Relaxed structures: Bi2Se2Te

Biaxial strain was applied to a sheet of Bi2Se2Te in its plane. Positive strain is tensile. Only the atoms relaxed in the strained cells.

A sheet of Bi2Se2Te, -1.5% biaxial strain in its plane, relaxed in PBE (Quantum ESPRESSO):
5
Lattice="4.2082 0 0 -2.1041 3.6444 0 0 0 20.2509" pbc="T T F"
Se 0 2.43 6.413
Bi 2.104 1.215 7.96
Te 0 0 10.125
Bi 0 2.43 12.291
Se 2.104 1.215 13.838

A sheet of Bi2Se2Te, -0.75% biaxial strain in its plane, relaxed in PBE (Quantum ESPRESSO):
5
Lattice="4.2402 0 0 -2.1201 3.6721 0 0 0 20.2509" pbc="T T F"
Se 0 2.448 6.441
Bi 2.12 1.224 7.972
Te 0 0 10.125
Bi 0 2.448 12.279
Se 2.12 1.224 13.81

A sheet of Bi2Se2Te, +0.75% biaxial strain in its plane, relaxed in PBE (Quantum ESPRESSO):
5
Lattice="4.3043 0 0 -2.1521 3.7276 0 0 0 20.2509" pbc="T T F"
Se 0 2.485 6.5
Bi 2.152 1.243 7.997
Te 0 0 10.125
Bi 0 2.485 12.254
Se 2.152 1.243 13.75

A sheet of Bi2Se2Te, +1.5% biaxial strain in its plane, relaxed in PBE (Quantum ESPRESSO):
5
Lattice="4.3363 0 0 -2.1682 3.7554 0 0 0 20.2509" pbc="T T F"
Se 0 2.504 6.53
Bi 2.168 1.252 8.009
Te 0 0 10.125
Bi 0 2.504 12.242
Se 2.168 1.252 13.721
